Relaxed structures: C12H8AgN5O3

In C12H8AgN5O3, every Ag atom was replaced by Cu or Au. Each began in the structure of C12H8AgN5O3, and the atoms and the lattice relaxed within its symmetry.

C12H8AgN5O3 (C2), relaxed in HSE06+D3 (VASP):
{"group": "C2", "cell": {"a": 27.034, "b": 6.456, "c": 3.733, "beta": 93.37}, "sites": [["Ag", "2b", 0, 0.3128, 0.5], ["C", "4c", 0.0978, 0.5607, 0.544], ["C", "4c", 0.11, 0.231, 0.3331], ["C", "4c", 0.1472, 0.6117, 0.5147], ["C", "4c", 0.1599, 0.272, 0.293], ["C", "4c", 0.1791, 0.4667, 0.3848], ["C", "4c", 0.1903, 0.1142, 0.1562], ["H", "4c", 0.0719, 0.6713, 0.6446], ["H", "4c", 0.0938, 0.0825, 0.2586], ["H", "4c", 0.1606, 0.7633, 0.5959], ["H", "4c", 0.2177, 0.501, 0.3519], ["N", "2a", 0, 0.8661, 0], ["N", "4c", 0.0797, 0.3734, 0.4551], ["N", "4c", 0.2141, 0.9834, 0.0439], ["O", "2a", 0, 0.6734, 0], ["O", "4c", 0.0347, 0.9635, 0.8679]]}

C12H8AuN5O3 (C2), relaxed in HSE06+D3 (VASP):
{"group": "C2", "cell": {"a": 26.088, "b": 7.03, "c": 3.714, "beta": 94.67}, "sites": [["Au", "2b", 0, 0.5941, 0.5], ["C", "4c", 0.1022, 0.4345, 0.4075], ["C", "4c", 0.1045, 0.7413, 0.64], ["C", "4c", 0.1553, 0.4264, 0.4187], ["C", "4c", 0.1579, 0.7405, 0.6601], ["C", "4c", 0.184, 0.5808, 0.5473], ["C", "4c", 0.1849, 0.9034, 0.8023], ["H", "4c", 0.0779, 0.3178, 0.3066], ["H", "4c", 0.0828, 0.8614, 0.7296], ["H", "4c", 0.1737, 0.2997, 0.3257], ["H", "4c", 0.2256, 0.5788, 0.5634], ["N", "2a", 0, 0.0856, 0], ["N", "4c", 0.0777, 0.5899, 0.516], ["N", "4c", 0.2065, 0.0355, 0.9215], ["O", "2a", 0, 0.2633, 0], ["O", "4c", 0.0403, 0.9978, 0.1017]]}
